Relaxed structures: Hf2Nb2CN3

One point defect at a time was put into Hf2Nb2CN3: C vacancy; Nb vacancy; Hf vacancy (next to 2 C and 4 N). The perfect cell has 32 atoms. Its lattice was held, and the atoms relaxed.

Hf2Nb2CN3 (P4/mmm), relaxed in r2SCAN+rVV10+SOC:
{"group": "P4/mmm", "cell": {"a": 4.467, "c": 4.505}, "sites": [["C", "1b", 0, 0, 0.5], ["Hf", "1a", 0, 0, 0], ["Hf", "1c", 0.5, 0.5, 0], ["N", "1d", 0.5, 0.5, 0.5], ["N", "2f", 0, 0.5, 0], ["Nb", "2e", 0, 0.5, 0.5]]}

A neutral C vacancy in Hf2Nb2CN3 (P4/mmm), 32-atom cell, relaxed in r2SCAN:
{"group": "I4/mmm", "cell": {"a": 8.954, "c": 9.032}, "sites": [["C", "2a", 0, 0, 0], ["C", "4c", 0, 0.5, 0], ["Hf", "4d", 0, 0.5, 0.25], ["Hf", "4e", 0, 0, 0.2483], ["Hf", "8f", 0.25, 0.25, 0.25], ["N", "8h", 0.2492, 0.2492, 0], ["N", "16n", 0, 0.2505, 0.2497], ["Nb", "8i", 0, 0.2522, 0], ["Nb", "8j", 0, 0.2476, 0.5]]}

A neutral C vacancy in Hf2Nb2CN3 (P4/mmm), 32-atom cell, relaxed in PBEsol:
{"group": "I4/mmm", "cell": {"a": 8.903, "c": 8.959}, "sites": [["C", "2a", 0, 0, 0], ["C", "4c", 0, 0.5, 0], ["Hf", "4d", 0, 0.5, 0.25], ["Hf", "4e", 0, 0, 0.2468], ["Hf", "8f", 0.25, 0.25, 0.25], ["N", "8h", 0.2497, 0.2497, 0.5], ["N", "16n", 0, 0.2499, 0.2501], ["Nb", "8i", 0, 0.2509, 0], ["Nb", "8j", 0, 0.2548, 0.5]]}

A neutral C vacancy in Hf2Nb2CN3 (P4/mmm), 32-atom cell, relaxed in r2SCAN+rVV10+SOC:
{"group": "I4/mmm", "cell": {"a": 8.933, "c": 9.01}, "sites": [["C", "2a", 0, 0, 0], ["C", "4c", 0, 0.5, 0], ["Hf", "4d", 0, 0.5, 0.25], ["Hf", "4e", 0, 0, 0.2486], ["Hf", "8f", 0.25, 0.25, 0.25], ["N", "8h", 0.2492, 0.2492, 0], ["N", "16n", 0, 0.2505, 0.2497], ["Nb", "8i", 0, 0.2522, 0], ["Nb", "8j", 0, 0.2468, 0.5]]}

A neutral Nb vacancy in Hf2Nb2CN3 (P4/mmm), 32-atom cell, relaxed in r2SCAN:
{"group": "Immm", "cell": {"a": 8.954, "b": 8.954, "c": 9.032}, "sites": [["C", "4e", 0.2478, 0.5, 0.5], ["C", "4f", 0.2441, 0, 0.5], ["Hf", "8l", 0, 0.253, 0.246], ["Hf", "8m", 0.2456, 0.5, 0.2467], ["N", "4g", 0, 0.2513, 0], ["N", "4h", 0, 0.2515, 0.5], ["N", "4i", 0, 0, 0.249], ["N", "4j", 0, 0.5, 0.2569], ["N", "8k", 0.25, 0.25, 0.25], ["Nb", "2a", 0, 0, 0], ["Nb", "2b", 0, 0.5, 0.5], ["Nb", "2c", 0, 0, 0.5], ["Nb", "8n", 0.2344, 0.2529, 0]]}

A neutral Nb vacancy in Hf2Nb2CN3 (P4/mmm), 32-atom cell, relaxed in PBEsol:
{"group": "Immm", "cell": {"a": 8.903, "b": 8.903, "c": 8.959}, "sites": [["C", "4e", 0.249, 0.5, 0.5], ["C", "4f", 0.2465, 0, 0.5], ["Hf", "8l", 0, 0.2535, 0.2467], ["Hf", "8m", 0.2461, 0.5, 0.2476], ["N", "4g", 0, 0.2502, 0], ["N", "4h", 0, 0.2511, 0.5], ["N", "4i", 0, 0, 0.2491], ["N", "4j", 0, 0.5, 0.2554], ["N", "8k", 0.25, 0.25, 0.25], ["Nb", "2a", 0, 0, 0], ["Nb", "2b", 0, 0.5, 0.5], ["Nb", "2c", 0, 0, 0.5], ["Nb", "8n", 0.2388, 0.2536, 0]]}

A neutral Nb vacancy in Hf2Nb2CN3 (P4/mmm), 32-atom cell, relaxed in r2SCAN+rVV10+SOC:
{"group": "Immm", "cell": {"a": 8.933, "b": 8.933, "c": 9.01}, "sites": [["C", "4e", 0.2478, 0.5, 0.5], ["C", "4f", 0.245, 0, 0.5], ["Hf", "8l", 0, 0.253, 0.2456], ["Hf", "8m", 0.2457, 0.5, 0.2468], ["N", "4g", 0, 0.2517, 0], ["N", "4h", 0, 0.2515, 0.5], ["N", "4i", 0, 0, 0.2492], ["N", "4j", 0, 0.5, 0.2564], ["N", "8k", 0.25, 0.25, 0.25], ["Nb", "2a", 0, 0, 0], ["Nb", "2b", 0, 0.5, 0.5], ["Nb", "2c", 0, 0, 0.5], ["Nb", "8n", 0.235, 0.2533, 0]]}

A neutral Hf vacancy (next to 2 C and 4 N) in Hf2Nb2CN3 (P4/mmm), 32-atom cell, relaxed in r2SCAN:
{"group": "I4/mmm", "cell": {"a": 8.954, "c": 9.032}, "sites": [["C", "4d", 0, 0.5, 0.25], ["C", "4e", 0, 0, 0.2509], ["Hf", "2b", 0, 0, 0.5], ["Hf", "4c", 0, 0.5, 0], ["Hf", "8h", 0.2447, 0.2447, 0], ["N", "8f", 0.25, 0.25, 0.25], ["N", "8i", 0, 0.2513, 0], ["N", "8j", 0, 0.2486, 0.5], ["Nb", "16n", 0, 0.2462, 0.2335]]}

A neutral Hf vacancy (next to 2 C and 4 N) in Hf2Nb2CN3 (P4/mmm), 32-atom cell, relaxed in PBEsol:
{"group": "I4/mmm", "cell": {"a": 8.903, "c": 8.959}, "sites": [["C", "4d", 0, 0.5, 0.25], ["C", "4e", 0, 0, 0.2485], ["Hf", "2b", 0, 0, 0.5], ["Hf", "4c", 0, 0.5, 0], ["Hf", "8h", 0.2454, 0.2454, 0], ["N", "8f", 0.25, 0.25, 0.25], ["N", "8i", 0, 0.2504, 0], ["N", "8j", 0, 0.2494, 0.5], ["Nb", "16n", 0, 0.246, 0.2364]]}

A neutral Hf vacancy (next to 2 C and 4 N) in Hf2Nb2CN3 (P4/mmm), 32-atom cell, relaxed in r2SCAN+rVV10+SOC:
{"group": "I4/mmm", "cell": {"a": 8.933, "c": 9.01}, "sites": [["C", "4d", 0, 0.5, 0.25], ["C", "4e", 0, 0, 0.2507], ["Hf", "2b", 0, 0, 0.5], ["Hf", "4c", 0, 0.5, 0], ["Hf", "8h", 0.2447, 0.2447, 0], ["N", "8f", 0.25, 0.25, 0.25], ["N", "8i", 0, 0.251, 0], ["N", "8j", 0, 0.2487, 0.5], ["Nb", "16n", 0, 0.2464, 0.2338]]}
